Relaxed structures: Bi2ScSbSe2Te4

In a sheet of Bi2ScSbSe2Te4, every Bi atom was replaced by Ga, As or In. Each began in the structure of Bi2ScSbSe2Te4, and the atoms and the in-plane lattice relaxed within its symmetry.

A sheet of Ga2ScSbSe2Te4, unstable to distortion according to a learned potential, relaxed in PBE (VASP):
10
Lattice="0 -7.2045 0 3.9397 0 0 0 0 19.818" pbc="T T F"
Te 1.97 -5.938 6.279
Te 0 -2.06 6.318
Sb 0 -4.53 7.88
Sc 1.97 -0.998 8.15
Te 0 -6.943 9.956
Te 1.97 -3.255 10.062
Ga 0 -2.846 12.052
Ga 1.97 -6.427 12.166
Se 1.97 -1.518 13.235
Se 0 -5.109 13.253

A sheet of As2ScSbSe2Te4, unstable to distortion according to a learned potential, relaxed in PBE (VASP):
10
Lattice="0 -7.3133 0 4.0227 0 0 0 0 19.7734" pbc="T T F"
Te 2.011 -6.308 6.281
Te 0 -2.342 6.319
Sb 0 -4.791 7.764
Sc 2.011 -1.345 8.19
Te 2.011 -3.566 10.039
Te 0 -0.038 9.957
As 0 -2.12 11.668
As 2.011 -6.124 12.23
Se 2.011 -1.128 13.204
Se 0 -5.148 13.472

A sheet of In2ScSbSe2Te4, relaxed in PBE (VASP):
10
Lattice="0 -7.2472 0 4.1629 0 0 0 0 20.019" pbc="T T F"
Te 2.081 -6.207 6.406
Te 0 -2.366 6.514
Sb 0 -4.866 8.011
Sc 2.081 -1.266 8.201
Te 0 -0.098 10.027
Te 2.081 -3.595 10.11
In 0 -2.366 12.113
In 2.081 -5.954 12.159
Se 0 -4.771 13.436
Se 2.081 -1.123 13.387

A sheet of In2ScSbSe2Te4, held on the lattice of Bi2ScSbSe2Te4, relaxed in PBE (VASP):
10
Lattice="0 -7.4175 0 4.2385 0 0 0 0 20.2251" pbc="T T F"
Te 2.119 -6.294 6.597
Te 0 -2.393 6.684
Sb 0 -4.936 8.156
Sc 2.119 -1.264 8.319
Te 0 -0.057 10.126
Te 2.119 -3.618 10.192
In 2.119 -6.177 12.233
In 0 -2.476 12.176
Se 0 -4.947 13.449
Se 2.119 -1.217 13.43
